Trigonal Sr4Li4AlSn3 from first principles

Sr4Li4AlSn3 was derived from SrGaSn (P63/mmc) by replacing Ga by Li, then replacing 25% of the Sn by Al in an ordered pattern.

The geometry is from PBEsol (VASP, 520 eV cutoff) under symmetry constraints. Single-point runs followed with LAK (VASP). Values from the machine-learned potential SevenNet-l3i5 follow a separate relaxation.

Computing times, on virtual CPUs of a shared server
Method | k-points | One run
PBEsol (VASP) | 7×7×2 | 3.5 min on 2 CPUs
LAK (VASP) | 7×7×2 | 7.8 min on 2 CPUs
SevenNet-l3i5 | n/a | under 1 s on 1 CPU
One run is the wall time to compute the 12-atom cell from scratch, at fixed geometry with those k-points, plus any analysis of its bands, orbitals and charges, which differs between methods.

The density of states is a broadened average over interpolated bands, and can be 20% or more from the value at the Fermi level itself.

The crystal is trigonal (P3m1). Its primitive cell in extended XYZ format, in Å:
12
Lattice="-2.5254 4.3741 0 -2.5254 -4.3741 0 0 0 14.8859" pbc="T T T"
Li -2.525 1.458 12.97
Li -2.525 -1.458 5.582
Li -2.525 1.458 9.305
Li -2.525 -1.458 1.808
Sr 0 0 0.001
Sr 0 0 3.724
Sr 0 0 7.431
Sr 0 0 11.183
Al -2.525 -1.458 9.613
Sn -2.525 1.458 2.069
Sn -2.525 1.458 5.402
Sn -2.525 -1.458 12.785

At 0 K, SevenNet-l3i5 finds it unstable, with imaginary vibration in a supercell of 48 atoms (down to 34i cm⁻¹). Its PBEsol energy of mixing from SrLiSn and SrLiAl in the P63/mmc structure is −7 meV/atom.

Property | Method and value
Formation energy (eV/atom) | PBEsol gives −0.452, SevenNet-l3i5 gives −0.432
Volume per atom (Å³) | PBEsol gives 27.41, SevenNet-l3i5 gives 28.76
Bulk modulus (GPa) | SevenNet-l3i5 gives 26
Density of states within 0.4 eV of E_F (states/eV per atom) | PBEsol gives 0.31, LAK gives 0.24

It has no band gap in PBEsol.